Relaxed structures: GeSi3O8

Biaxial strain was applied to GeSi3O8 in the (001) plane. Positive strain is tensile. Indices refer to the conventional cell of the ordered crystal (C2). On the tetragonal axes of the simpler crystal in which Si and Ge aren't told apart, (001) is of the type {001}. The atoms and the rest of the lattice relaxed, so that the only stress is the imposed one.

GeSi3O8 (C2), -0.75% biaxial strain in the (001) plane, relaxed in PBEsol (VASP):
{"group": "C2", "cell": {"a": 7.054, "b": 7.05, "c": 7.003, "beta": 90.23}, "sites": [["Ge", "2a", 0, 0.6928, 0], ["O", "4c", 0.0487, 0.8251, 0.7961], ["O", "4c", 0.0663, 0.1816, 0.6807], ["O", "4c", 0.172, 0.4441, 0.4292], ["O", "4c", 0.1922, 0.5477, 0.0566], ["Si", "2b", 0, 0.3095, 0.5], ["Si", "4c", 0.1914, 0.0004, 0.7474]]}

GeSi3O8 (C2), -1.5% biaxial strain in the (001) plane, relaxed in PBEsol (VASP):
{"group": "C2", "cell": {"a": 7.001, "b": 6.997, "c": 6.996, "beta": 90.21}, "sites": [["Ge", "2a", 0, 0.6905, 0], ["O", "4c", 0.0461, 0.8226, 0.7944], ["O", "4c", 0.0623, 0.1838, 0.6829], ["O", "4c", 0.1749, 0.4473, 0.432], ["O", "4c", 0.194, 0.5445, 0.056], ["Si", "2b", 0, 0.3121, 0.5], ["Si", "4c", 0.1888, 0.0005, 0.747]]}

GeSi3O8 (C2), -2.25% biaxial strain in the (001) plane, relaxed in PBEsol (VASP):
{"group": "C2", "cell": {"a": 6.947, "b": 6.944, "c": 6.99, "beta": 90.18}, "sites": [["Ge", "2a", 0, 0.6882, 0], ["O", "4c", 0.0432, 0.8202, 0.7927], ["O", "4c", 0.0585, 0.1859, 0.6849], ["O", "4c", 0.1775, 0.4505, 0.4346], ["O", "4c", 0.1959, 0.5413, 0.0553], ["Si", "2b", 0, 0.3147, 0.5], ["Si", "4c", 0.1862, 0.0006, 0.7467]]}

GeSi3O8 (C2), -2.25% biaxial strain in the (001) plane, other dimensions held, relaxed in PBEsol (VASP):
{"group": "C2", "cell": {"a": 6.947, "b": 6.944, "c": 7.001, "beta": 90.25}, "sites": [["Ge", "2a", 0, 0.6885, 0], ["O", "4c", 0.0434, 0.8203, 0.7929], ["O", "4c", 0.0588, 0.1858, 0.6846], ["O", "4c", 0.1774, 0.4503, 0.4342], ["O", "4c", 0.1958, 0.5415, 0.0555], ["Si", "2b", 0, 0.3146, 0.5], ["Si", "4c", 0.1864, 0.0005, 0.7466]]}
